Relaxed structures: In8P3As2Sb3

In In8P3As2Sb3, a fraction x of the In atoms was replaced by Al. Every composition used one cell of 16 atoms with 8 of these sites, and the atoms and the lattice relaxed.

AlIn7P3As2Sb3 (Pm), relaxed in PBEsol (VASP):
{"group": "Pm", "cell": {"a": 7.49, "b": 8.684, "c": 7.492, "beta": 109.34}, "sites": [["Al", "1a", 0.9855, 0, 0.9726], ["As", "2c", 0.3755, 0.2557, 0.6252], ["In", "1a", 0.5091, 0, 0.5222], ["In", "1b", 0.0157, 0.5, 0.9861], ["In", "1b", 0.5064, 0.5, 0.4933], ["In", "2c", 0.0008, 0.2481, 0.5172], ["In", "2c", 0.4898, 0.2648, 0.9949], ["P", "1a", 0.8776, 0, 0.6368], ["P", "1b", 0.3773, 0.5, 0.1271], ["P", "1b", 0.8764, 0.5, 0.6219], ["Sb", "1a", 0.3594, 0, 0.1231], ["Sb", "2c", 0.8803, 0.2435, 0.1213]]}

Al5In3P3As2Sb3 (Pm), relaxed in PBEsol (VASP):
{"group": "Pm", "cell": {"a": 7.234, "b": 8.347, "c": 7.271, "beta": 109.01}, "sites": [["Al", "1a", 0.5115, 0, 0.5229], ["Al", "2c", 0.0016, 0.2473, 0.5198], ["Al", "2c", 0.4864, 0.2663, 0.9894], ["As", "2c", 0.3701, 0.2436, 0.6299], ["In", "1a", 0.9872, 0, 0.978], ["In", "1b", 0.0186, 0.5, 0.9833], ["In", "1b", 0.5058, 0.5, 0.4915], ["P", "1a", 0.8666, 0, 0.6096], ["P", "1b", 0.3859, 0.5, 0.1137], ["P", "1b", 0.8887, 0.5, 0.6137], ["Sb", "1a", 0.3884, 0, 0.1342], ["Sb", "2c", 0.8656, 0.2566, 0.1375]]}

Al7InP3As2Sb3 (Pm), relaxed in PBEsol (VASP):
{"group": "Pm", "cell": {"a": 7.13, "b": 8.229, "c": 7.141, "beta": 109.13}, "sites": [["Al", "1a", 0.51, 0, 0.524], ["Al", "1a", 0.9871, 0, 0.9725], ["Al", "1b", 0.5071, 0.5, 0.4928], ["Al", "2c", 0.0013, 0.249, 0.5196], ["Al", "2c", 0.4871, 0.2681, 0.9911], ["As", "2c", 0.3746, 0.2564, 0.6249], ["In", "1b", 0.019, 0.5, 0.9856], ["P", "1a", 0.8724, 0, 0.6228], ["P", "1b", 0.3935, 0.5, 0.1334], ["P", "1b", 0.871, 0.5, 0.6074], ["Sb", "1a", 0.3735, 0, 0.1274], ["Sb", "2c", 0.8701, 0.2439, 0.1315]]}

Al8P3As2Sb3 (Pm), relaxed in PBEsol (VASP):
{"group": "Pm", "cell": {"a": 7.067, "b": 8.181, "c": 7.081, "beta": 109.25}, "sites": [["Al", "1a", 0.5109, 0, 0.5236], ["Al", "1a", 0.9856, 0, 0.9749], ["Al", "1b", 0.0203, 0.5, 0.9831], ["Al", "1b", 0.5051, 0.5, 0.4933], ["Al", "2c", 0.0008, 0.2509, 0.5196], ["Al", "2c", 0.4875, 0.2709, 0.9915], ["As", "2c", 0.3747, 0.2558, 0.6245], ["P", "1a", 0.8734, 0, 0.6216], ["P", "1b", 0.3754, 0.5, 0.1281], ["P", "1b", 0.8752, 0.5, 0.6243], ["Sb", "1a", 0.3763, 0, 0.1265], ["Sb", "2c", 0.8759, 0.2563, 0.1267]]}
